Monoclinic Co2Ag2Cu3 from first principles

The starting structure is that of Ag (Fm-3m), with 3/7 of the Ag replaced by Cu and 2/7 of the Ag replaced by Co in one ordered arrangement.

How was it computed?
VASP relaxed the cell in PBEsol, with PBE PAW potentials (Co, Cu, Ag), a 500 eV cutoff, Gaussian smearing of 0.1 eV. That geometry also served for r2SCAN (VASP). A copy was also relaxed with the machine-learned potential MACE-MPA-0.

Computing times, on virtual CPUs of a shared Intel Xeon server
Method | k-points | One run
PBEsol (VASP) | 12×12×7 | not given
r2SCAN (VASP) | 12×12×7 | not given
r2SCAN-L (VASP) | 12×12×7 | not given
MACE-MPA-0 | n/a | under 1 s on 1 CPU
PBEsol+DMFT (w2dynamics) | 10×10×6 | 5.6 min on 16 CPUs
One run is the wall time to compute the 7-atom cell from scratch, at fixed geometry with those k-points, plus any analysis of its bands, orbitals and charges, which differs between methods. DMFT's k-points and times are for primitive cells, which can have fewer atoms, and one run covers its bands and all the iterations of its loop.

The density of states is a broadened average over interpolated bands, and can be 20% or more from the value at the Fermi level itself. Bulk Co2Ag2Cu3 was computed with parallel spins. At its relaxed geometry under PBEsol, one antiparallel start ends about 250 meV per magnetic atom higher, and no other order was tried.

Where are the atoms?
{"space_group": "C2/m (No. 12)", "abc_angstrom": [8.552, 3.524, 5.946], "angles": [90, 95.65, 90], "sites": [["Co", "4i", 0.2228, 0, 0.1113], ["Cu", "4i", 0.0716, 0, 0.7361], ["Cu", "2b", 0, 0.5, 0], ["Ag", "4i", 0.359, 0, 0.5831]]}

What does the calculation predict?
Property | PBEsol | MACE-MPA-0 | r2SCAN
Formation energy (eV/atom) | 0.223 | 0.217 | n/a
Spin moment per atom (μB) | 0.46 | n/a | 0.53
Volume per atom (Å³) | 12.74 | 13.60 | n/a
Bulk modulus (GPa) | n/a | 115 | n/a
Density of states at E_F (states/eV per atom) | 0.84 | n/a | 0.53

It has no band gap in PBEsol, and the states at the Fermi level are mainly Co d. Dynamical mean-field theory (PBEsol+DMFT in w2dynamics; U = 7.3 eV and J = 0.88 eV on Co d) describes the paramagnet at 600 K. Such results depend on U and J. The paramagnet is a metal whose quasiparticles are damped, so its mass enhancement is rough. It has a mass enhancement of 3.9 and unscreened d moments of up to 1.2 μB.

What is known of its stability?
At 0 K, MACE-MPA-0 finds no imaginary vibration in a supercell of 56 atoms. In PBEsol it is unstable against its elements.